Relaxed structures: Pb2SeSO6

Biaxial strain was applied to Pb2SeSO6 in the (010) plane. Positive strain is tensile. Indices refer to the conventional cell of the ordered crystal (Pm). The atoms and the rest of the lattice relaxed, so that the only stress is the imposed one.

Pb2SeSO6 (Pm), -2% biaxial strain in the (010) plane, relaxed in PBEsol (Quantum ESPRESSO):
{"group": "Pm", "cell": {"a": 4.411, "b": 5.486, "c": 6.311, "beta": 106.45}, "sites": [["O", "1a", 0.7208, 0, 0.1216], ["O", "1b", 0.313, 0.5, 0.8783], ["O", "2c", 0.1929, 0.2227, 0.3186], ["O", "2c", 0.7949, 0.2613, 0.6661], ["Pb", "1a", 0.3485, 0, 0.7195], ["Pb", "1b", 0.6462, 0.5, 0.299], ["S", "1a", 0.0808, 0, 0.1647], ["Se", "1b", 0.9151, 0.5, 0.8474]]}

Pb2SeSO6 (Pm), -1% biaxial strain in the (010) plane, relaxed in PBEsol (Quantum ESPRESSO):
{"group": "Pm", "cell": {"a": 4.456, "b": 5.443, "c": 6.375, "beta": 106.45}, "sites": [["O", "1a", 0.7247, 0, 0.122], ["O", "1b", 0.3093, 0.5, 0.8774], ["O", "2c", 0.1921, 0.2241, 0.32], ["O", "2c", 0.7949, 0.2601, 0.6649], ["Pb", "1a", 0.3524, 0, 0.7194], ["Pb", "1b", 0.6433, 0.5, 0.2991], ["S", "1a", 0.0818, 0, 0.167], ["Se", "1b", 0.9147, 0.5, 0.8452]]}

Pb2SeSO6 (Pm), +1% biaxial strain in the (010) plane, relaxed in PBEsol (Quantum ESPRESSO):
{"group": "Pm", "cell": {"a": 4.546, "b": 5.37, "c": 6.504, "beta": 106.45}, "sites": [["O", "1a", 0.7327, 0, 0.1242], ["O", "1b", 0.3014, 0.5, 0.8737], ["O", "2c", 0.1913, 0.2265, 0.3233], ["O", "2c", 0.7939, 0.2582, 0.6624], ["Pb", "1a", 0.3598, 0, 0.7175], ["Pb", "1b", 0.6378, 0.5, 0.3008], ["S", "1a", 0.0836, 0, 0.1719], ["Se", "1b", 0.9143, 0.5, 0.8406]]}

Pb2SeSO6 (Pm), +2% biaxial strain in the (010) plane, relaxed in PBEsol (Quantum ESPRESSO):
{"group": "Pm", "cell": {"a": 4.591, "b": 5.338, "c": 6.569, "beta": 106.45}, "sites": [["O", "1a", 0.7371, 0, 0.1265], ["O", "1b", 0.2971, 0.5, 0.8705], ["O", "2c", 0.1917, 0.2275, 0.3254], ["O", "2c", 0.7927, 0.2575, 0.6608], ["Pb", "1a", 0.3628, 0, 0.7152], ["Pb", "1b", 0.6356, 0.5, 0.3026], ["S", "1a", 0.0846, 0, 0.1748], ["Se", "1b", 0.914, 0.5, 0.838]]}

Pb2SeSO6 (Pm), +2% biaxial strain in the (010) plane, other dimensions held, relaxed in PBEsol (Quantum ESPRESSO):
{"group": "Pm", "cell": {"a": 4.591, "b": 5.404, "c": 6.569, "beta": 106.45}, "sites": [["O", "1a", 0.7394, 0, 0.1247], ["O", "1b", 0.295, 0.5, 0.8718], ["O", "2c", 0.1931, 0.225, 0.3253], ["O", "2c", 0.7911, 0.2598, 0.6611], ["Pb", "1a", 0.3668, 0, 0.7146], ["Pb", "1b", 0.6315, 0.5, 0.3033], ["S", "1a", 0.0867, 0, 0.1743], ["Se", "1b", 0.9123, 0.5, 0.8384]]}
